Computed properties of PbZnSeTe (P2/m)

PbZnSeTe was built from PbCdSeTe (P2/m; itself made from PbTe by substitution) by replacing Cd by Zn.

How was it computed?
We optimised the atoms and lattice with plane-wave r2SCAN in VASP, keeping the symmetry. For comparison we relaxed it with PBEsol (VASP) and the machine-learned potential PET-OMat-S.

Computing times, on virtual CPUs of a shared Intel Xeon server
Method | k-points | One run
r2SCAN (VASP) | 6×9×6 | 4.5 min on 8 CPUs
PBEsol (VASP) | 6×9×6 | 3.6 min on 2 CPUs
HSE06 (VASP) | 3×5×3 | 8.7 min on 16 CPUs
PET-OMat-S | n/a | under 1 s on 1 CPU
One run is the wall time to compute the 8-atom cell from scratch, at fixed geometry with those k-points, plus any analysis of its bands, orbitals and charges, which differs between methods.

A machine-learned potential finds that this structure, once disturbed, distorts and gains at least 90 meV per atom.

Where are the atoms?
The crystal is monoclinic (P2/m). Its primitive cell in JSON:
{"lattice_angstrom": [[7.3559, 0.0, 0.1061], [0.0, 4.2051, 0.0], [-2.35, 0.0, 6.7983]], "species": ["Se", "Se", "Zn", "Zn", "Te", "Te", "Pb", "Pb"], "fractional": [[0.7763, 0.0, 0.7573], [0.2237, 0.0, 0.2427], [0.0, 0.5, 0.0], [0.0, 0.0, 0.5], [0.7987, 0.5, 0.2585], [0.2013, 0.5, 0.7415], [0.5, 0.0, 0.0], [0.5, 0.5, 0.5]]}

What does the calculation predict?
Property | Method and value
Formation energy (eV/atom) | r2SCAN gives −0.418, PBEsol gives −0.309, PET-OMat-S gives −0.343
Volume per atom (Å³) | r2SCAN gives 26.42, PBEsol gives 25.45, PET-OMat-S gives 27.01
Bulk modulus (GPa) | PET-OMat-S gives 45

It has no band gap in r2SCAN. The hybrid r2SCANh in the program VASP has no result, as it ends with partly filled bands, in which exact exchange at long range can trap a run.

What is known of its stability?
At 0 K, PET-OMat-S finds it unstable, with imaginary vibration at the zone centre (down to 89i cm⁻¹).